Relaxed structures: Zn2OSe

In Zn2OSe, every Zn atom was replaced by Mn or Cu. Each began in the structure of Zn2OSe, and the atoms and the lattice relaxed within its symmetry.

Zn2OSe (I-42d), relaxed in PBEsol (our DFT code):
{"group": "I-42d", "cell": {"a": 5.079, "c": 10.065}, "sites": [["O", "4a", 0, 0, 0], ["Se", "4b", 0, 0, 0.5], ["Zn", "8d", 0.1765, 0.75, 0.125]]}

Zn2OSe (I-42d), relaxed in TPSSh (VASP):
{"group": "I-42d", "cell": {"a": 5.128, "c": 10.118}, "sites": [["O", "4a", 0, 0, 0], ["Se", "4b", 0, 0, 0.5], ["Zn", "8d", 0.1755, 0.75, 0.125]]}

Zn2OSe (I-42d), relaxed in HSE06 (our DFT code):
{"group": "I-42d", "cell": {"a": 5.136, "c": 10.093}, "sites": [["O", "4a", 0, 0, 0], ["Se", "4b", 0, 0, 0.5], ["Zn", "8d", 0.1761, 0.75, 0.125]]}

Mn2OSe (I-42d), spin-polarized, not the ground state, relaxed in PBEsol (our DFT code):
{"group": "I-42d", "cell": {"a": 5.26, "c": 10.204}, "sites": [["Mn", "8d", 0.169, 0.75, 0.125], ["O", "4a", 0, 0, 0], ["Se", "4b", 0, 0, 0.5]]}

Mn2OSe (I-42d), spin-polarized, not the ground state, relaxed in TPSSh (VASP):
{"group": "I-42d", "cell": {"a": 5.406, "c": 10.215}, "sites": [["Mn", "8d", 0.1686, 0.75, 0.125], ["O", "4a", 0, 0, 0], ["Se", "4b", 0, 0, 0.5]]}

Mn2OSe (I-42d), spin-polarized, not the ground state, relaxed in HSE06 (our DFT code):
{"group": "I-42d", "cell": {"a": 5.419, "c": 10.246}, "sites": [["Mn", "8d", 0.17, 0.75, 0.125], ["O", "4a", 0, 0, 0], ["Se", "4b", 0, 0, 0.5]]}

Cu2OSe (I-42d), relaxed in PBEsol (our DFT code):
{"group": "I-42d", "cell": {"a": 4.826, "c": 10.099}, "sites": [["Cu", "8d", 0.1688, 0.75, 0.125], ["O", "4a", 0, 0, 0], ["Se", "4b", 0, 0, 0.5]]}

Cu2OSe (I-42d), relaxed in HSE06 (our DFT code):
{"group": "I-42d", "cell": {"a": 4.996, "c": 9.714}, "sites": [["Cu", "8d", 0.1744, 0.75, 0.125], ["O", "4a", 0, 0, 0], ["Se", "4b", 0, 0, 0.5]]}

Mn2OSe (I-42d), held on the lattice of Zn2OSe, spin-polarized, relaxed in r2SCAN (our DFT code):
{"group": "I-42d", "cell": {"a": 5.092, "c": 10.127}, "sites": [["Mn", "8d", 0.1675, 0.75, 0.125], ["O", "4a", 0, 0, 0], ["Se", "4b", 0, 0, 0.5]]}

Mn2OSe (I-42d), held on the lattice of Zn2OSe, spin-polarized, relaxed in PBEsol (our DFT code):
{"group": "I-42d", "cell": {"a": 5.079, "c": 10.065}, "sites": [["Mn", "8d", 0.1675, 0.75, 0.125], ["O", "4a", 0, 0, 0], ["Se", "4b", 0, 0, 0.5]]}

Mn2OSe (I-42d), held on the lattice of Zn2OSe, spin-polarized, relaxed in HSE06 (our DFT code):
{"group": "I-42d", "cell": {"a": 5.136, "c": 10.093}, "sites": [["Mn", "8d", 0.168, 0.75, 0.125], ["O", "4a", 0, 0, 0], ["Se", "4b", 0, 0, 0.5]]}
